Computed properties of Ga3In4AlN8 (C222)

This crystal was modelled from Sc3In4AlN8 (C222; itself made from ScN by substitution) by replacing Sc by Ga.

The geometry is from PBEsol (VASP, 520 eV cutoff) under symmetry constraints. Single-point runs followed with LAK (VASP). Values from the machine-learned potential PET-MAD-S 1.6+D3(BJ) follow a separate relaxation.

Computing times, on virtual CPUs of a shared server
Method | k-points | One run
PBEsol (VASP) | 5×5×4 | 2.6 min on 4 CPUs
LAK (VASP) | 5×5×4 | 6.7 min on 4 CPUs
PET-MAD-S 1.6+D3(BJ) | n/a | under 1 s on 1 CPU
One run is the wall time to compute the 16-atom cell from scratch, at fixed geometry with those k-points, plus any analysis of its bands, orbitals and charges, which differs between methods.

A machine-learned potential finds that this structure, once disturbed, distorts and gains at least 39 meV per atom.

data_Ga3In4AlN8
_symmetry_space_group_name_H-M 'C222'
_symmetry_Int_Tables_number 21
_cell_length_a 6.344
_cell_length_b 8.723
_cell_length_c 6.339
_cell_angle_alpha 90
_cell_angle_beta 90
_cell_angle_gamma 90
loop_
_atom_site_label
_atom_site_fract_x
_atom_site_fract_y
_atom_site_fract_z
N1 0 0.2659 0.5
N2 0 0.2287 0
N3 0.2395 0.5156 0.2582
Al1 0 0.5 0.5
Ga1 0 0 0
Ga2 0.25 0.25 0.7449
In1 0 0 0.5
In2 0.25 0.25 0.2503
In3 0 0.5 0

Method | Band gap (eV) | Formation energy (eV/atom) | Volume per atom (Å³) | Harmonic-mean electron mass (m_e)
PBEsol | 0.51 | −0.089 | 10.96 | 0.237
PET-MAD-S 1.6+D3(BJ) | n/a | −0.209 | 10.80 | n/a
LAK | 1.56 | n/a | n/a | 0.260

In PBEsol the gap is nearly direct; the valence edge is mainly N p; the conduction edge is mainly In s and Ga s.

At 0 K, PET-MAD-S 1.6+D3(BJ) finds it unstable, with imaginary vibration at the zone centre (down to 177i cm⁻¹).